LuCuO3 (Pnma)

The starting structure is a calculated one from the Open Quantum Materials Database.

Method
The DFT code relaxed the cell in HSE06, with the DFT code's soft PAW datasets, plane waves to 420 eV, Gaussian smearing of 0.02 eV. That geometry also served for the hybrid HSE12s+SOC. A copy was also relaxed with r2SCAN.

Computing times, on virtual CPUs of a shared AMD EPYC server
Method | k-points | One run
HSE06 | 3×3×4 | 98 s on 2 CPUs
r2SCAN | 3×3×4 | 47 s on 1 CPU
r2SCAN+D3(BJ)-ATM | 3×3×4 | 25 s on 1 CPU
HSE12s+SOC | 2×2×2 | 4.3 min on 4 CPUs
One run is the wall time to compute the 20-atom cell from scratch, at fixed geometry with those k-points, plus any analysis of its bands, orbitals and charges, which differs between methods.

HSE12s is a refit of the screened hybrid HSE06, with more exact exchange of half the range.

Properties
Method | Band gap (eV) | Formation energy (eV/atom) | Volume per atom (Å³) | Harmonic-mean electron mass (m_e)
HSE06 | 1.78 | −2.010 | 10.98 | n/a
r2SCAN | 0.43 | −2.246 | 10.81 | 1.212
HSE12s+SOC | 2.08 | n/a | n/a | n/a

Stability
At 0 K, PBEsol in a DFT program finds no imaginary vibration at the zone centre.

Structure
The crystal is orthorhombic (Pnma). Its primitive cell in POSCAR format:
LuCuO3
1.0
6.2326 0 0
0 6.8206 0
0 0 5.1674
O Cu Lu
12 4 4
Direct
0.4481 0.25 0.626
0.5519 0.75 0.374
0.0519 0.75 0.126
0.9481 0.25 0.874
0.1463 0.5515 0.7055
0.8537 0.4485 0.2945
0.3537 0.4485 0.2055
0.6463 0.5515 0.7945
0.6463 0.9485 0.7945
0.3537 0.0515 0.2055
0.8537 0.0515 0.2945
0.1463 0.9485 0.7055
0 0 0
0.5 0 0.5
0.5 0.5 0.5
0 0.5 0
0.1048 0.25 0.481
0.8952 0.75 0.519
0.3952 0.75 0.981
0.6048 0.25 0.019

Lu has 8 O at 2.25 to 2.50 Å; Cu has 4 O at 1.81 to 1.85 Å.